Relaxed structures: YSc3Al3N7

Biaxial strain was applied to YSc3Al3N7 in the (0001) plane. Positive strain is tensile. The atoms and the rest of the lattice relaxed, so that the only stress is the imposed one.

YSc3Al3N7 (R3m), +1.2% biaxial strain in the (0001) plane, relaxed in PBEsol (VASP):
{"group": "R3m", "cell": {"a": 3.128, "c": 52.498}, "sites": [["Al", "3a", 0, 0, 0.283], ["Al", "3a", 0, 0, 0.4307], ["Al", "3a", 0, 0, 0.5723], ["N", "3a", 0, 0, 0.0763], ["N", "3a", 0, 0, 0.2178], ["N", "3a", 0, 0, 0.3537], ["N", "3a", 0, 0, 0.5016], ["N", "3a", 0, 0, 0.6376], ["N", "3a", 0, 0, 0.7855], ["N", "3a", 0, 0, 0.9277], ["Sc", "3a", 0, 0, 0.1434], ["Sc", "3a", 0, 0, 0.8597], ["Sc", "3a", 0, 0, 0.9956], ["Y", "3a", 0, 0, 0.7151]]}

YSc3Al3N7 (R3m), +2.4% biaxial strain in the (0001) plane, relaxed in PBEsol (VASP):
{"group": "R3m", "cell": {"a": 3.165, "c": 52.246}, "sites": [["Al", "3a", 0, 0, 0.283], ["Al", "3a", 0, 0, 0.4307], ["Al", "3a", 0, 0, 0.5723], ["N", "3a", 0, 0, 0.0762], ["N", "3a", 0, 0, 0.2177], ["N", "3a", 0, 0, 0.3538], ["N", "3a", 0, 0, 0.5016], ["N", "3a", 0, 0, 0.6377], ["N", "3a", 0, 0, 0.7856], ["N", "3a", 0, 0, 0.9277], ["Sc", "3a", 0, 0, 0.1434], ["Sc", "3a", 0, 0, 0.8597], ["Sc", "3a", 0, 0, 0.9956], ["Y", "3a", 0, 0, 0.7151]]}

YSc3Al3N7 (R3m), +3.6% biaxial strain in the (0001) plane, relaxed in PBEsol (VASP):
{"group": "R3m", "cell": {"a": 3.202, "c": 51.991}, "sites": [["Al", "3a", 0, 0, 0.4278], ["Al", "3a", 0, 0, 0.5693], ["Al", "3a", 0, 0, 0.7169], ["N", "3a", 0, 0, 0.0723], ["N", "3a", 0, 0, 0.2144], ["N", "3a", 0, 0, 0.3622], ["N", "3a", 0, 0, 0.4984], ["N", "3a", 0, 0, 0.6461], ["N", "3a", 0, 0, 0.7824], ["N", "3a", 0, 0, 0.9239], ["Sc", "3a", 0, 0, 0.0044], ["Sc", "3a", 0, 0, 0.1404], ["Sc", "3a", 0, 0, 0.8566], ["Y", "3a", 0, 0, 0.2849]]}

YSc3Al3N7 (R3m), +3.6% biaxial strain in the (0001) plane, other dimensions held, relaxed in PBEsol (VASP):
{"group": "R3m", "cell": {"a": 3.202, "c": 52.748}, "sites": [["Al", "3a", 0, 0, 0.4278], ["Al", "3a", 0, 0, 0.5694], ["Al", "3a", 0, 0, 0.7169], ["N", "3a", 0, 0, 0.0722], ["N", "3a", 0, 0, 0.2144], ["N", "3a", 0, 0, 0.3621], ["N", "3a", 0, 0, 0.4984], ["N", "3a", 0, 0, 0.6461], ["N", "3a", 0, 0, 0.7824], ["N", "3a", 0, 0, 0.924], ["Sc", "3a", 0, 0, 0.0043], ["Sc", "3a", 0, 0, 0.1404], ["Sc", "3a", 0, 0, 0.8566], ["Y", "3a", 0, 0, 0.285]]}
